Monoclinic CoS2Cl2 from first principles

The starting structure is a calculated one from the Alexandria database (agm005851677).

Our DFT code relaxed the cell in r2SCAN, with our DFT code's soft PAW datasets, plane waves to 500 eV, Gaussian smearing of 0.02 eV. That geometry also served for the hybrid HSE06 (VASP) and LDA+U (VASP; U = 4 eV on Co d). A copy was also relaxed with PBEsol (our DFT code).

Computing times, on virtual CPUs of a shared AMD EPYC server
Method | k-points | One run
r2SCAN (our DFT code) | 5×5×4 | 60 s on 1 CPU
r2SCAN (VASP) | 5×5×4 | not given
PBEsol (our DFT code) | 5×5×4 | 35 s on 1 CPU
LDA+U (VASP) | 5×5×4 | not given
TM (VASP) | 5×5×4 | not given
r2SCAN+rVV10 (our DFT code) | 5×5×4 | 43 s on 1 CPU
HISS (our DFT code) | 3×3×2 | 55 s on 1 CPU
HSE06 (VASP) | 3×3×2 | not given
PBEsol+DMFT (w2dynamics) | 6×6×4 | not given
One run is the wall time to compute the 10-atom cell from scratch, at fixed geometry with those k-points, plus any analysis of its bands, orbitals and charges, which differs between methods. DMFT's k-points and times are for primitive cells, which can have fewer atoms, and one run covers its bands and all the iterations of its loop.

The properties listed below are for a state with no moment on Co. The formation energy's elemental references include the S8 molecule.

{"space_group": "C2/m (No. 12)", "abc_angstrom": [5.873, 10.131, 7.434], "angles": [90, 109.47, 90], "sites": [["S", "4i", 0.0955, 0, 0.8407], ["S", "4i", 0.1342, 0, 0.4335], ["Cl", "8j", 0.3898, 0.1792, 0.1845], ["Co", "4g", 0, 0.1644, 0]]}

Co has 4 Cl at 2.25 to 2.32 and 2 S at 2.22 Å.

Band gap (eV): r2SCAN gives 0.64, HSE06 gives 1.42, PBEsol gives 0.41, LDA+U gives 0.39
Formation energy (eV/atom): r2SCAN gives −0.572, PBEsol gives −0.495
Volume per atom (Å³): r2SCAN gives 20.85, PBEsol gives 20.11
Harmonic-mean hole mass (m_e): r2SCAN gives 0.99, PBEsol gives 0.90, LDA+U gives 0.90
Highest TO phonon at Γ (cm⁻¹): PBEsol gives 494

In r2SCAN the gap is indirect; the valence edge is mainly S p; the conduction edge is mainly Co d. The hybrid HISS in our DFT code disagrees on the band gap, giving 1.83 eV. Dynamical mean-field theory (PBEsol+DMFT in w2dynamics; U = 8.1 eV and J = 0.88 eV on Co d; a static U of 4 eV on Cl p and 3 eV on S p) describes the paramagnet at 600 K. Such results depend on U and J, and a gap is typically 0.6 eV off. The paramagnet is an insulator, whose states are 59% Co d just below the gap and 52% just above. It has a gap of about 0.4 eV and no large unscreened d moment.

At 0 K, PBEsol finds it unstable against strain.